Relaxed structures: Ag3Sb

In Ag3Sb, every Sb atom was replaced by P, As or Bi. Each began in the structure of Ag3Sb, and the atoms and the lattice relaxed within its symmetry.

Ag3Sb (Pmm2), relaxed in LDA (SIESTA):
{"group": "Pmm2", "cell": {"a": 3.166, "b": 4.65, "c": 5.011}, "sites": [["Ag", "1b", 0, 0.5, 0.6459], ["Ag", "1c", 0.5, 0, 0.5042], ["Ag", "1d", 0.5, 0.5, 0.1697], ["Sb", "1a", 0, 0, 0.0003]]}

Ag3P (Pmm2), unstable to distortion according to a learned potential, relaxed in PBEsol (VASP):
{"group": "Pmm2", "cell": {"a": 2.893, "b": 4.562, "c": 4.943}, "sites": [["Ag", "1b", 0, 0.5, 0.6725], ["Ag", "1c", 0.5, 0, 0.4968], ["Ag", "1d", 0.5, 0.5, 0.1644], ["P", "1a", 0, 0, 0.9863]]}

Ag3P (Pmm2), unstable to distortion according to a learned potential, relaxed in LDA (SIESTA):
{"group": "Pmm2", "cell": {"a": 2.87, "b": 4.537, "c": 4.903}, "sites": [["Ag", "1b", 0, 0.5, 0.6702], ["Ag", "1c", 0.5, 0, 0.4967], ["Ag", "1d", 0.5, 0.5, 0.1645], ["P", "1a", 0, 0, 0.9885]]}

Ag3As (Pmm2), relaxed in PBEsol (VASP):
{"group": "Pmm2", "cell": {"a": 2.959, "b": 4.649, "c": 4.978}, "sites": [["Ag", "1b", 0, 0.5, 0.6633], ["Ag", "1c", 0.5, 0, 0.4992], ["Ag", "1d", 0.5, 0.5, 0.1639], ["As", "1a", 0, 0, 0.9937]]}

Ag3As (Pmm2), relaxed in LDA (SIESTA):
{"group": "Pmm2", "cell": {"a": 2.935, "b": 4.622, "c": 4.94}, "sites": [["Ag", "1b", 0, 0.5, 0.6614], ["Ag", "1c", 0.5, 0, 0.499], ["Ag", "1d", 0.5, 0.5, 0.1648], ["As", "1a", 0, 0, 0.9948]]}

Ag3Bi (Pmm2), unstable to distortion according to a learned potential, relaxed in PBEsol (VASP):
{"group": "Pmm2", "cell": {"a": 3.288, "b": 4.71, "c": 5.155}, "sites": [["Ag", "1b", 0, 0.5, 0.6341], ["Ag", "1c", 0.5, 0, 0.5071], ["Ag", "1d", 0.5, 0.5, 0.177], ["Bi", "1a", 0, 0, 0.0018]]}

Ag3Bi (Pmm2), unstable to distortion according to a learned potential, relaxed in LDA (SIESTA):
{"group": "Pmm2", "cell": {"a": 3.241, "b": 4.692, "c": 5.112}, "sites": [["Ag", "1b", 0, 0.5, 0.6339], ["Ag", "1c", 0.5, 0, 0.5061], ["Ag", "1d", 0.5, 0.5, 0.1778], ["Bi", "1a", 0, 0, 0.0021]]}

Ag3Bi (Pmm2), held on the lattice of Ag3Sb, relaxed in r2SCAN (VASP):
{"group": "Pmm2", "cell": {"a": 3.246, "b": 4.698, "c": 5.169}, "sites": [["Ag", "1b", 0, 0.5, 0.6369], ["Ag", "1c", 0.5, 0, 0.5053], ["Ag", "1d", 0.5, 0.5, 0.179], ["Bi", "1a", 0, 0, 0.9988]]}

Ag3Bi (Pmm2), held on the lattice of Ag3Sb, relaxed in PBEsol (VASP):
{"group": "Pmm2", "cell": {"a": 3.202, "b": 4.674, "c": 5.041}, "sites": [["Ag", "1b", 0, 0.5, 0.6386], ["Ag", "1c", 0.5, 0, 0.5063], ["Ag", "1d", 0.5, 0.5, 0.1725], ["Bi", "1a", 0, 0, 0.0026]]}

Ag3Bi (Pmm2), held on the lattice of Ag3Sb, relaxed in LDA (SIESTA):
{"group": "Pmm2", "cell": {"a": 3.164, "b": 4.652, "c": 5.01}, "sites": [["Ag", "1b", 0, 0.5, 0.637], ["Ag", "1c", 0.5, 0, 0.5064], ["Ag", "1d", 0.5, 0.5, 0.1734], ["Bi", "1a", 0, 0, 0.0032]]}
